Relaxed structures: LaMnTiGe2

In LaMnTiGe2, every Ge atom was replaced by Si, Sn or Pb. Each began in the structure of LaMnTiGe2, and the atoms and the lattice relaxed within its symmetry.

LaMnTiGe2 (I-4m2), spin-polarized, relaxed in LDA (our DFT code):
{"group": "I-4m2", "cell": {"a": 4.003, "c": 11.273}, "sites": [["Ge", "4e", 0, 0, 0.3826], ["La", "2a", 0, 0, 0], ["Mn", "2d", 0, 0.5, 0.75], ["Ti", "2c", 0, 0.5, 0.25]]}

LaMnTiGe2 (I-4m2), spin-polarized, relaxed in r2SCAN (our DFT code) (doubtful):
{"group": "I-4m2", "cell": {"a": 4.193, "c": 11.465}, "sites": [["Ge", "4e", 0, 0, 0.3843], ["La", "2a", 0, 0, 0], ["Mn", "2d", 0, 0.5, 0.75], ["Ti", "2c", 0, 0.5, 0.25]]}

LaMnTiSi2 (I-4m2), spin-polarized, relaxed in LDA (our DFT code):
{"group": "I-4m2", "cell": {"a": 3.973, "c": 10.966}, "sites": [["La", "2a", 0, 0, 0], ["Mn", "2d", 0, 0.5, 0.75], ["Si", "4e", 0, 0, 0.3841], ["Ti", "2c", 0, 0.5, 0.25]]}

LaMnTiSi2 (I-4m2), spin-polarized, relaxed in r2SCAN (our DFT code) (doubtful):
{"group": "I-4m2", "cell": {"a": 4.16, "c": 11.097}, "sites": [["La", "2a", 0, 0, 0], ["Mn", "2d", 0, 0.5, 0.75], ["Si", "4e", 0, 0, 0.3866], ["Ti", "2c", 0, 0.5, 0.25]]}

LaMnTiSn2 (I-4m2), spin-polarized, relaxed in LDA (our DFT code) (doubtful):
{"group": "I-4m2", "cell": {"a": 4.227, "c": 12.176}, "sites": [["La", "2a", 0, 0, 0], ["Mn", "2d", 0, 0.5, 0.75], ["Sn", "4e", 0, 0, 0.3828], ["Ti", "2c", 0, 0.5, 0.25]]}

LaMnTiSn2 (I-4m2), spin-polarized, relaxed in r2SCAN (our DFT code) (doubtful):
{"group": "I-4m2", "cell": {"a": 4.413, "c": 12.469}, "sites": [["La", "2a", 0, 0, 0], ["Mn", "2d", 0, 0.5, 0.75], ["Sn", "4e", 0, 0, 0.3846], ["Ti", "2c", 0, 0.5, 0.25]]}

LaMnTiPb2 (I-4m2), spin-polarized, not the ground state, unstable to distortion according to a learned potential, relaxed in LDA (our DFT code) (doubtful):
{"group": "I-4m2", "cell": {"a": 4.26, "c": 12.68}, "sites": [["La", "2a", 0, 0, 0], ["Mn", "2d", 0, 0.5, 0.75], ["Pb", "4e", 0, 0, 0.3822], ["Ti", "2c", 0, 0.5, 0.25]]}

LaMnTiPb2 (I-4m2), spin-polarized, not the ground state, unstable to distortion according to a learned potential, relaxed in r2SCAN (our DFT code) (doubtful):
{"group": "I-4m2", "cell": {"a": 4.439, "c": 12.981}, "sites": [["La", "2a", 0, 0, 0], ["Mn", "2d", 0, 0.5, 0.75], ["Pb", "4e", 0, 0, 0.3839], ["Ti", "2c", 0, 0.5, 0.25]]}

LaMnTiSi2 (I-4m2), held on the lattice of LaMnTiGe2, spin-polarized, relaxed in PBEsol (VASP):
{"group": "I-4m2", "cell": {"a": 4.068, "c": 11.33}, "sites": [["La", "2a", 0, 0, 0], ["Mn", "2d", 0, 0.5, 0.75], ["Si", "4e", 0, 0, 0.384], ["Ti", "2c", 0, 0.5, 0.25]]}

LaMnTiSi2 (I-4m2), held on the lattice of LaMnTiGe2, spin-polarized, relaxed in LDA (our DFT code):
{"group": "I-4m2", "cell": {"a": 4.004, "c": 11.271}, "sites": [["La", "2a", 0, 0, 0], ["Mn", "2d", 0, 0.5, 0.75], ["Si", "4e", 0, 0, 0.3825], ["Ti", "2c", 0, 0.5, 0.25]]}

LaMnTiSi2 (I-4m2), held on the lattice of LaMnTiGe2, spin-polarized, relaxed in r2SCAN (our DFT code) (doubtful):
{"group": "I-4m2", "cell": {"a": 4.193, "c": 11.463}, "sites": [["La", "2a", 0, 0, 0], ["Mn", "2d", 0, 0.5, 0.75], ["Si", "4e", 0, 0, 0.3863], ["Ti", "2c", 0, 0.5, 0.25]]}
